HfFe4As2 (P42/mnm)

The starting structure is that of HfNi4As2 (P42/mnm), with Ni replaced by Fe.

Method
VASP relaxed the atoms and the lattice in PBE, with PBE PAW potentials (Fe_pv, As, Hf_pv), a 520 eV cutoff, Gaussian smearing of 0.1 eV and 4×4×7 k-points along the computed cell's own vectors. The spins are collinear and spin–orbit coupling is left out, so no moment has an orbital part. An atom's moment is the part within a sphere round it, so the atoms' moments needn't add up to the cell's. In a test, such moments on V to Ni lay typically 0.2 to 0.4 μB from measured ordered moments. In a test, a search of spin orders like the one below ended with antiparallel spins for three in four known antiferromagnets, and with parallel ones for seven in eight ferromagnets.

Computing times, on virtual CPUs of a shared Intel Xeon server
Method | k-points | Work | Runs | Total CPU time
PBE (VASP) | 4×4×7 | 1 cell of 14 atoms, relaxed | 6 | 5.5 h
A total includes any relaxation, mostly from another method's geometry, and further runs for band edges, spin states, other properties or references, whose cells and meshes can differ.

The PBE formation energy is against the pure elements, each relaxed by the same method, and has no fitted corrections. In a test on known compounds, such values lay typically 0.05 eV per atom from measured enthalpies, and over 0.18 in one case of ten. It doesn't show whether the crystal is stable against other compounds.

Structure
The crystal is tetragonal, P42/mnm (No. 136), with a = 6.989 Å, c = 3.859 Å. These and the sites are of the conventional cell, and the computed one has 14 atoms.

Element | Site | Position | Spin moment in PBE (μB)
Fe | 8i | 0.0940, 0.3525, 0 | 1.75
As | 4g | 0.2140, 0.7860, 0 | −0.04
Hf | 2b | 0, 0, 1/2 | −0.13

Results
Property | Method and value
Net spin moment of the 14-atom cell | PBE gives 13.26 μB
Formation energy | PBE gives −0.344 eV/atom
Volume | PBE gives 13.46 Å³ per atom

In PBE the state given has parallel spins, and no gap or one of under 0.1 eV. Its spins started with sizes of 3 μB on Fe. The crystal was first relaxed from a start with parallel spins, and two other patterns of signs were then tried at that geometry. The first state is the one given. The nearest other had antiparallel spins that cancel, and lay 77 meV per atom of Fe above it. An order that wasn't tried may lie lower. The relaxation kept the symmetry of the atoms and their starting spins. Any distortions of under 0.02 Å were then averaged out.